Relaxed structures: In3Ga3As2Sb4

In In3Ga3As2Sb4, a fraction x of the As atoms was replaced by P. Every composition used one cell of 12 atoms with 2 of these sites, and the atoms and the lattice relaxed.

In3Ga3As2Sb4 (Cm), relaxed in PBE (VASP):
{"group": "Cm", "cell": {"a": 14.645, "b": 4.436, "c": 12.588, "beta": 115.04}, "sites": [["As", "2a", 0.0093, 0.5, 0.3929], ["As", "2a", 0.1674, 0, 0.6887], ["Ga", "2a", 0.0077, 0, 0.5003], ["Ga", "2a", 0.1602, 0.5, 0.346], ["Ga", "2a", 0.3255, 0, 0.6562], ["In", "2a", 0.0028, 0, 0.0009], ["In", "2a", 0.1647, 0.5, 0.8107], ["In", "2a", 0.3422, 0, 0.1877], ["Sb", "2a", 0.1645, 0, 0.2274], ["Sb", "2a", 0.3279, 0.5, 0.0416], ["Sb", "2a", 0.3362, 0.5, 0.5396], ["Sb", "2a", 0.4917, 0, 0.8581]]}
